Relaxed structures: SrCa2Pd2

In SrCa2Pd2, one Pd atom in 12 was replaced by Ni, Pt or Au. All runs used one cell of 30 atoms, in which the atoms and the lattice relaxed.

SrCa2Pd2 (P4/mbm), relaxed in r2SCAN:
{"group": "P4/mbm", "cell": {"a": 7.967, "c": 4.22}, "sites": [["Ca", "4h", 0.1561, 0.6561, 0.5], ["Pd", "4g", 0.1245, 0.3755, 0], ["Sr", "2a", 0, 0, 0]]}

SrCa2Pd2 (P4/mbm), relaxed in PBEsol:
{"group": "P4/mbm", "cell": {"a": 7.893, "c": 4.134}, "sites": [["Ca", "4h", 0.1565, 0.6565, 0.5], ["Pd", "4g", 0.1253, 0.3747, 0], ["Sr", "2a", 0, 0, 0]]}

SrCa2Pd2 (P4/mbm), relaxed in r2SCAN+rVV10:
{"group": "P4/mbm", "cell": {"a": 7.922, "c": 4.19}, "sites": [["Ca", "4h", 0.1566, 0.6566, 0.5], ["Pd", "4g", 0.1249, 0.3751, 0], ["Sr", "2a", 0, 0, 0]]}

SrCa2Pd2 (P4/mbm), relaxed in HSEsol:
{"group": "P4/mbm", "cell": {"a": 7.955, "c": 4.16}, "sites": [["Ca", "4h", 0.1548, 0.6548, 0.5], ["Pd", "4g", 0.1259, 0.3741, 0], ["Sr", "2a", 0, 0, 0]]}

SrCa2Pd2 (P4/mbm), relaxed in HSE06:
{"group": "P4/mbm", "cell": {"a": 8.082, "c": 4.204}, "sites": [["Ca", "4h", 0.1541, 0.6541, 0.5], ["Pd", "4g", 0.1263, 0.3737, 0], ["Sr", "2a", 0, 0, 0]]}

Ni substituting for Pd in SrCa2Pd2 (P4/mbm), 1 in 12, relaxed in r2SCAN:
{"group": "Amm2", "cell": {"a": 12.694, "b": 11.256, "c": 11.207}, "sites": [["Ca", "2b", 0.5, 0, 0.3433], ["Ca", "2b", 0.5, 0, 0.6567], ["Ca", "4c", 0.1667, 0, 0.658], ["Ca", "4c", 0.1669, 0, 0.3434], ["Ca", "4e", 0.5, 0.1561, 0.9998], ["Ca", "8f", 0.1668, 0.1562, 0.9995], ["Ni", "2a", 0, 0, 0.8865], ["Pd", "2a", 0, 0, 0.1141], ["Pd", "4c", 0.3334, 0, 0.8751], ["Pd", "4c", 0.3336, 0, 0.1248], ["Pd", "4d", 0, 0.1237, 0.4995], ["Pd", "8f", 0.3333, 0.1242, 0.5001], ["Sr", "4d", 0, 0.248, 0.7502], ["Sr", "8f", 0.3334, 0.25, 0.2499]]}

Ni substituting for Pd in SrCa2Pd2 (P4/mbm), 1 in 12, relaxed in PBEsol:
{"group": "Amm2", "cell": {"a": 12.44, "b": 11.148, "c": 11.101}, "sites": [["Ca", "2b", 0.5, 0, 0.3432], ["Ca", "2b", 0.5, 0, 0.6568], ["Ca", "4c", 0.1665, 0, 0.3429], ["Ca", "4c", 0.1665, 0, 0.6583], ["Ca", "4e", 0.5, 0.1565, 0.9997], ["Ca", "8f", 0.1666, 0.1564, 0.9995], ["Ni", "2a", 0, 0, 0.8852], ["Pd", "2a", 0, 0, 0.1166], ["Pd", "4c", 0.3333, 0, 0.874], ["Pd", "4c", 0.3336, 0, 0.1255], ["Pd", "4d", 0, 0.125, 0.4997], ["Pd", "8f", 0.333, 0.1252, 0.5], ["Sr", "4d", 0, 0.2478, 0.7505], ["Sr", "8f", 0.3333, 0.2499, 0.2498]]}

Ni substituting for Pd in SrCa2Pd2 (P4/mbm), 1 in 12, relaxed in r2SCAN+rVV10:
{"group": "Amm2", "cell": {"a": 12.616, "b": 11.19, "c": 11.142}, "sites": [["Ca", "2b", 0.5, 0, 0.3429], ["Ca", "2b", 0.5, 0, 0.6572], ["Ca", "4c", 0.1666, 0, 0.6585], ["Ca", "4c", 0.1668, 0, 0.3427], ["Ca", "4e", 0.5, 0.1566, 0.9998], ["Ca", "8f", 0.1667, 0.1567, 0.9995], ["Ni", "2a", 0, 0, 0.886], ["Pd", "2a", 0, 0, 0.1149], ["Pd", "4c", 0.3334, 0, 0.8748], ["Pd", "4c", 0.3336, 0, 0.1251], ["Pd", "4d", 0, 0.1241, 0.4994], ["Pd", "8f", 0.3332, 0.1246, 0.5], ["Sr", "4d", 0, 0.2479, 0.7503], ["Sr", "8f", 0.3334, 0.25, 0.7499]]}

Ni substituting for Pd in SrCa2Pd2 (P4/mbm), 1 in 12, relaxed in HSE06:
{"group": "Amm2", "cell": {"a": 12.66, "b": 11.409, "c": 11.363}, "sites": [["Ca", "2b", 0.5, 0, 0.3452], ["Ca", "2b", 0.5, 0, 0.6547], ["Ca", "4c", 0.1665, 0, 0.3452], ["Ca", "4c", 0.1667, 0, 0.656], ["Ca", "4e", 0.5, 0.1543, 0.9997], ["Ca", "8f", 0.1662, 0.1539, 0.9994], ["Ni", "2a", 0, 0, 0.8841], ["Pd", "2a", 0, 0, 0.1181], ["Pd", "4c", 0.3334, 0, 0.8732], ["Pd", "4c", 0.3335, 0, 0.1262], ["Pd", "4d", 0, 0.1256, 0.4998], ["Pd", "8f", 0.3331, 0.126, 0.5], ["Sr", "4d", 0, 0.2477, 0.7505], ["Sr", "8f", 0.3333, 0.2498, 0.2497]]}

Pt substituting for Pd in SrCa2Pd2 (P4/mbm), 1 in 12, relaxed in r2SCAN:
{"group": "Amm2", "cell": {"a": 12.644, "b": 11.265, "c": 11.239}, "sites": [["Ca", "2b", 0.5, 0, 0.3445], ["Ca", "2b", 0.5, 0, 0.6565], ["Ca", "4c", 0.1639, 0, 0.6599], ["Ca", "4c", 0.1661, 0, 0.345], ["Ca", "4e", 0.5, 0.1566, 0.9994], ["Ca", "8f", 0.1649, 0.1549, 0.9986], ["Pd", "2a", 0, 0, 0.1253], ["Pd", "4c", 0.3331, 0, 0.1238], ["Pd", "4c", 0.3346, 0, 0.8752], ["Pd", "4d", 0, 0.1247, 0.4995], ["Pd", "8f", 0.3323, 0.1242, 0.5004], ["Pt", "2a", 0, 0, 0.8736], ["Sr", "4d", 0, 0.2486, 0.7505], ["Sr", "8f", 0.3328, 0.2494, 0.2494]]}

Pt substituting for Pd in SrCa2Pd2 (P4/mbm), 1 in 12, relaxed in PBEsol:
{"group": "Amm2", "cell": {"a": 12.399, "b": 11.16, "c": 11.137}, "sites": [["Ca", "2b", 0.5, 0, 0.344], ["Ca", "2b", 0.5, 0, 0.6568], ["Ca", "4c", 0.1643, 0, 0.6598], ["Ca", "4c", 0.1661, 0, 0.3443], ["Ca", "4e", 0.5, 0.1571, 0.9996], ["Ca", "8f", 0.1653, 0.1553, 0.9987], ["Pd", "2a", 0, 0, 0.1258], ["Pd", "4c", 0.3333, 0, 0.1247], ["Pd", "4c", 0.3347, 0, 0.8746], ["Pd", "4d", 0, 0.1254, 0.4994], ["Pd", "8f", 0.3324, 0.125, 0.5004], ["Pt", "2a", 0, 0, 0.8733], ["Sr", "4d", 0, 0.2485, 0.7504], ["Sr", "8f", 0.3329, 0.2495, 0.2495]]}

Pt substituting for Pd in SrCa2Pd2 (P4/mbm), 1 in 12, relaxed in r2SCAN+rVV10:
{"group": "Amm2", "cell": {"a": 12.557, "b": 11.204, "c": 11.179}, "sites": [["Ca", "2b", 0.5, 0, 0.3439], ["Ca", "2b", 0.5, 0, 0.6569], ["Ca", "4c", 0.164, 0, 0.6602], ["Ca", "4c", 0.1661, 0, 0.3443], ["Ca", "4e", 0.5, 0.1572, 0.9995], ["Ca", "8f", 0.1651, 0.1554, 0.9986], ["Pd", "2a", 0, 0, 0.1256], ["Pd", "4c", 0.3331, 0, 0.1242], ["Pd", "4c", 0.3347, 0, 0.8749], ["Pd", "4d", 0, 0.1251, 0.4995], ["Pd", "8f", 0.3322, 0.1246, 0.5004], ["Pt", "2a", 0, 0, 0.8735], ["Sr", "4d", 0, 0.2487, 0.7504], ["Sr", "8f", 0.3329, 0.2495, 0.2495]]}

Pt substituting for Pd in SrCa2Pd2 (P4/mbm), 1 in 12, relaxed in HSE06:
{"group": "Amm2", "cell": {"a": 12.608, "b": 11.431, "c": 11.39}, "sites": [["Ca", "2b", 0.5, 0, 0.3463], ["Ca", "2b", 0.5, 0, 0.6548], ["Ca", "4c", 0.1637, 0, 0.6585], ["Ca", "4c", 0.1658, 0, 0.347], ["Ca", "4e", 0.5, 0.1546, 0.9993], ["Ca", "8f", 0.1646, 0.1526, 0.9983], ["Pd", "2a", 0, 0, 0.127], ["Pd", "4c", 0.3329, 0, 0.1254], ["Pd", "4c", 0.3349, 0, 0.8735], ["Pd", "4d", 0, 0.1266, 0.4995], ["Pd", "8f", 0.3323, 0.1259, 0.5005], ["Pt", "2a", 0, 0, 0.8718], ["Sr", "4d", 0, 0.2481, 0.7506], ["Sr", "8f", 0.3327, 0.2493, 0.2493]]}

Au substituting for Pd in SrCa2Pd2 (P4/mbm), 1 in 12, relaxed in r2SCAN:
{"group": "Amm2", "cell": {"a": 12.654, "b": 11.279, "c": 11.322}, "sites": [["Au", "2a", 0, 0, 0.8749], ["Ca", "2b", 0.5, 0, 0.3443], ["Ca", "2b", 0.5, 0, 0.6564], ["Ca", "4c", 0.168, 0, 0.3445], ["Ca", "4c", 0.1681, 0, 0.6533], ["Ca", "4e", 0.5, 0.1557, 0.0005], ["Ca", "8f", 0.1698, 0.1581, 0.0011], ["Pd", "2a", 0, 0, 0.1243], ["Pd", "4c", 0.3329, 0, 0.8757], ["Pd", "4c", 0.3331, 0, 0.1253], ["Pd", "4d", 0, 0.125, 0.4986], ["Pd", "8f", 0.3347, 0.1249, 0.5003], ["Sr", "4d", 0, 0.2476, 0.2479], ["Sr", "8f", 0.334, 0.2496, 0.7507]]}

Au substituting for Pd in SrCa2Pd2 (P4/mbm), 1 in 12, relaxed in PBEsol:
{"group": "Amm2", "cell": {"a": 12.397, "b": 11.177, "c": 11.217}, "sites": [["Au", "2a", 0, 0, 0.8748], ["Ca", "2b", 0.5, 0, 0.3438], ["Ca", "2b", 0.5, 0, 0.6569], ["Ca", "4c", 0.1679, 0, 0.344], ["Ca", "4c", 0.168, 0, 0.6536], ["Ca", "4e", 0.5, 0.156, 0.0004], ["Ca", "8f", 0.1698, 0.1586, 0.0012], ["Pd", "2a", 0, 0, 0.1252], ["Pd", "4c", 0.3328, 0, 0.875], ["Pd", "4c", 0.3331, 0, 0.1259], ["Pd", "4d", 0, 0.1257, 0.4986], ["Pd", "8f", 0.3348, 0.1256, 0.5002], ["Sr", "4d", 0, 0.2477, 0.2481], ["Sr", "8f", 0.3341, 0.2496, 0.7506]]}

Au substituting for Pd in SrCa2Pd2 (P4/mbm), 1 in 12, relaxed in r2SCAN+rVV10:
{"group": "Amm2", "cell": {"a": 12.563, "b": 11.22, "c": 11.258}, "sites": [["Au", "2a", 0, 0, 0.8747], ["Ca", "2b", 0.5, 0, 0.3437], ["Ca", "2b", 0.5, 0, 0.657], ["Ca", "4c", 0.1679, 0, 0.344], ["Ca", "4c", 0.168, 0, 0.6538], ["Ca", "4e", 0.5, 0.1561, 0.0005], ["Ca", "8f", 0.1697, 0.1585, 0.0011], ["Pd", "2a", 0, 0, 0.1248], ["Pd", "4c", 0.3329, 0, 0.8751], ["Pd", "4c", 0.3331, 0, 0.1257], ["Pd", "4d", 0, 0.1254, 0.4986], ["Pd", "8f", 0.3348, 0.1252, 0.5003], ["Sr", "4d", 0, 0.2477, 0.2479], ["Sr", "8f", 0.334, 0.2496, 0.7507]]}

Au substituting for Pd in SrCa2Pd2 (P4/mbm), 1 in 12, relaxed in HSEsol:
{"group": "Amm2", "cell": {"a": 12.494, "b": 11.259, "c": 11.302}, "sites": [["Au", "2a", 0, 0, 0.8749], ["Ca", "2b", 0.5, 0, 0.3456], ["Ca", "2b", 0.5, 0, 0.6552], ["Ca", "4c", 0.1678, 0, 0.6521], ["Ca", "4c", 0.168, 0, 0.3457], ["Ca", "4e", 0.5, 0.1545, 0.0005], ["Ca", "8f", 0.17, 0.157, 0.0011], ["Pd", "2a", 0, 0, 0.1249], ["Pd", "4c", 0.333, 0, 0.8745], ["Pd", "4c", 0.3331, 0, 0.1264], ["Pd", "4d", 0, 0.1261, 0.4984], ["Pd", "8f", 0.3348, 0.126, 0.5003], ["Sr", "4d", 0, 0.2475, 0.2479], ["Sr", "8f", 0.3341, 0.2495, 0.7507]]}

Au substituting for Pd in SrCa2Pd2 (P4/mbm), 1 in 12, relaxed in HSE06:
{"group": "Amm2", "cell": {"a": 12.644, "b": 11.432, "c": 11.475}, "sites": [["Au", "2a", 0, 0, 0.8744], ["Ca", "2b", 0.5, 0, 0.3463], ["Ca", "2b", 0.5, 0, 0.6545], ["Ca", "4c", 0.168, 0, 0.6515], ["Ca", "4c", 0.168, 0, 0.3463], ["Ca", "4e", 0.5, 0.1538, 0.0005], ["Ca", "8f", 0.17, 0.1564, 0.0011], ["Pd", "2a", 0, 0, 0.1252], ["Pd", "4c", 0.3331, 0, 0.8741], ["Pd", "4c", 0.3331, 0, 0.1269], ["Pd", "4d", 0, 0.1266, 0.4986], ["Pd", "8f", 0.3347, 0.1265, 0.5003], ["Sr", "4d", 0, 0.2476, 0.248], ["Sr", "8f", 0.3341, 0.2496, 0.7507]]}
